Relaxed structures: LuF3

Films of LuF3 with (11-20) faces were cut to different thicknesses. Each has the bulk's composition, and bare surfaces. The in-plane lattice was held at the bulk's, and all atoms relaxed.

The (11-20) surface of LuF3 (P-3m1), 3.9 Å film, relaxed in PBE (VASP):
8
Lattice="4.252 0 0 0 6.7078 0 0 0 14.9364" pbc="T T F"
F 2.126 1.677 6.15
F 2.126 5.031 6.15
F 0 0 7.469
Lu 2.126 0 7.469
F 0 3.354 7.467
Lu 2.126 3.354 7.468
F 2.126 1.677 8.787
F 2.126 5.03 8.787

The (11-20) surface of LuF3 (P-3m1), 5.8 Å film, relaxed in PBE (VASP):
12
Lattice="4.252 0 0 0 6.7078 0 0 0 16.8728" pbc="T T F"
F 0 3.354 5.93
F 1.818 1.287 6.72
Lu 2.126 3.354 6.662
F 2.434 5.42 6.72
F 0 0 8.436
Lu 2.126 0 8.436
F 3.128 2.67 8.436
F 1.124 4.038 8.436
F 1.818 1.287 10.152
Lu 2.126 3.354 10.211
F 2.434 5.42 10.152
F 0 3.354 10.942

The (11-20) surface of LuF3 (P-3m1), 7.7 Å film, relaxed in PBE (VASP):
16
Lattice="4.252 0 0 0 6.7078 0 0 0 18.8092" pbc="T T F"
F 0 3.354 6.367
F 1.934 1.305 6.472
F 2.318 5.403 6.472
Lu 2.126 3.354 6.873
F 0 0 8.058
Lu 2.126 0 8.177
F 2.791 2.313 8.632
F 1.461 4.395 8.632
F 1.461 1.041 10.177
F 2.791 5.667 10.177
Lu 2.126 3.354 10.632
F 0 3.354 10.751
Lu 2.126 0 11.936
F 2.318 2.049 12.337
F 1.934 4.659 12.337
F 0 0 12.442
